Relaxed structures: Ni2CuAl3

In Ni2CuAl3, one Cu atom in 4 was replaced by Mn, Pd or Au. All runs used one cell of 24 atoms, in which the atoms and the lattice relaxed.

Ni2CuAl3 (P4/mmm), relaxed in r2SCAN:
{"group": "P4/mmm", "cell": {"a": 2.892, "c": 8.679}, "sites": [["Al", "1d", 0.5, 0.5, 0.5], ["Al", "2h", 0.5, 0.5, 0.1769], ["Cu", "1a", 0, 0, 0], ["Ni", "2g", 0, 0, 0.3363]]}

Ni2CuAl3 (P4/mmm), relaxed in PBEsol:
{"group": "P4/mmm", "cell": {"a": 2.888, "c": 8.686}, "sites": [["Al", "1d", 0.5, 0.5, 0.5], ["Al", "2h", 0.5, 0.5, 0.1768], ["Cu", "1a", 0, 0, 0], ["Ni", "2g", 0, 0, 0.3362]]}

Ni2CuAl3 (P4/mmm), relaxed in HSE06:
{"group": "P4/mmm", "cell": {"a": 2.897, "c": 8.73}, "sites": [["Al", "1d", 0.5, 0.5, 0.5], ["Al", "2h", 0.5, 0.5, 0.1794], ["Cu", "1a", 0, 0, 0], ["Ni", "2g", 0, 0, 0.3365]]}

Mn substituting for Cu in Ni2CuAl3 (P4/mmm), 1 in 4, spin-polarized, relaxed in r2SCAN:
{"group": "I4/mmm", "cell": {"a": 5.781, "c": 17.483}, "sites": [["Al", "8f", 0.25, 0.25, 0.25], ["Al", "16m", 0.249, 0.249, 0.0889], ["Cu", "2b", 0, 0, 0.5], ["Cu", "4c", 0, 0.5, 0], ["Mn", "2a", 0, 0, 0], ["Ni", "4e", 0, 0, 0.1694], ["Ni", "4e", 0, 0, 0.3329], ["Ni", "8g", 0, 0.5, 0.1696]]}

Mn substituting for Cu in Ni2CuAl3 (P4/mmm), 1 in 4, spin-polarized, relaxed in PBEsol:
{"group": "I4/mmm", "cell": {"a": 5.758, "c": 17.441}, "sites": [["Al", "8f", 0.25, 0.25, 0.25], ["Al", "16m", 0.246, 0.246, 0.0875], ["Cu", "2b", 0, 0, 0.5], ["Cu", "4c", 0, 0.5, 0], ["Mn", "2a", 0, 0, 0], ["Ni", "4e", 0, 0, 0.1694], ["Ni", "4e", 0, 0, 0.3349], ["Ni", "8g", 0, 0.5, 0.1694]]}

Mn substituting for Cu in Ni2CuAl3 (P4/mmm), 1 in 4, spin-polarized, relaxed in HSE06 (doubtful):
{"group": "I4/mmm", "cell": {"a": 5.828, "c": 17.518}, "sites": [["Al", "8f", 0.25, 0.25, 0.25], ["Al", "16m", 0.2465, 0.2465, 0.4086], ["Cu", "2b", 0, 0, 0.5], ["Cu", "4c", 0, 0.5, 0], ["Mn", "2a", 0, 0, 0], ["Ni", "4e", 0, 0, 0.1656], ["Ni", "4e", 0, 0, 0.3306], ["Ni", "8g", 0, 0.5, 0.1691]]}

Pd substituting for Cu in Ni2CuAl3 (P4/mmm), 1 in 4, relaxed in r2SCAN:
{"group": "I4/mmm", "cell": {"a": 5.794, "c": 17.49}, "sites": [["Al", "8f", 0.25, 0.25, 0.25], ["Al", "16m", 0.2479, 0.2479, 0.4106], ["Cu", "2b", 0, 0, 0.5], ["Cu", "4c", 0, 0.5, 0], ["Ni", "4e", 0, 0, 0.1694], ["Ni", "4e", 0, 0, 0.3309], ["Ni", "8g", 0, 0.5, 0.1691], ["Pd", "2a", 0, 0, 0]]}

Pd substituting for Cu in Ni2CuAl3 (P4/mmm), 1 in 4, relaxed in PBEsol:
{"group": "I4/mmm", "cell": {"a": 5.787, "c": 17.488}, "sites": [["Al", "8f", 0.25, 0.25, 0.25], ["Al", "16m", 0.248, 0.248, 0.4107], ["Cu", "2b", 0, 0, 0.5], ["Cu", "4c", 0, 0.5, 0], ["Ni", "4e", 0, 0, 0.1693], ["Ni", "4e", 0, 0, 0.331], ["Ni", "8g", 0, 0.5, 0.1691], ["Pd", "2a", 0, 0, 0]]}

Pd substituting for Cu in Ni2CuAl3 (P4/mmm), 1 in 4, relaxed in HSE06:
{"group": "I4/mmm", "cell": {"a": 5.812, "c": 17.51}, "sites": [["Al", "8f", 0.25, 0.25, 0.25], ["Al", "16m", 0.2488, 0.2488, 0.4096], ["Cu", "2b", 0, 0, 0.5], ["Cu", "4c", 0, 0.5, 0], ["Ni", "4e", 0, 0, 0.1698], ["Ni", "4e", 0, 0, 0.3314], ["Ni", "8g", 0, 0.5, 0.1693], ["Pd", "2a", 0, 0, 0]]}

Au substituting for Cu in Ni2CuAl3 (P4/mmm), 1 in 4, relaxed in r2SCAN:
{"group": "I4/mmm", "cell": {"a": 5.794, "c": 17.7}, "sites": [["Al", "8f", 0.25, 0.25, 0.25], ["Al", "16m", 0.2449, 0.2449, 0.4086], ["Au", "2a", 0, 0, 0], ["Cu", "2b", 0, 0, 0.5], ["Cu", "4c", 0, 0.5, 0], ["Ni", "4e", 0, 0, 0.1695], ["Ni", "4e", 0, 0, 0.3291], ["Ni", "8g", 0, 0.5, 0.1688]]}

Au substituting for Cu in Ni2CuAl3 (P4/mmm), 1 in 4, relaxed in PBEsol:
{"group": "I4/mmm", "cell": {"a": 5.785, "c": 17.718}, "sites": [["Al", "8f", 0.25, 0.25, 0.25], ["Al", "16m", 0.2449, 0.2449, 0.4086], ["Au", "2a", 0, 0, 0], ["Cu", "2b", 0, 0, 0.5], ["Cu", "4c", 0, 0.5, 0], ["Ni", "4e", 0, 0, 0.1695], ["Ni", "4e", 0, 0, 0.329], ["Ni", "8g", 0, 0.5, 0.1689]]}

Au substituting for Cu in Ni2CuAl3 (P4/mmm), 1 in 4, relaxed in HSE06:
{"group": "I4/mmm", "cell": {"a": 5.801, "c": 17.804}, "sites": [["Al", "8f", 0.25, 0.25, 0.25], ["Al", "16m", 0.2456, 0.2456, 0.4074], ["Au", "2a", 0, 0, 0], ["Cu", "2b", 0, 0, 0.5], ["Cu", "4c", 0, 0.5, 0], ["Ni", "4e", 0, 0, 0.1696], ["Ni", "4e", 0, 0, 0.3295], ["Ni", "8g", 0, 0.5, 0.169]]}
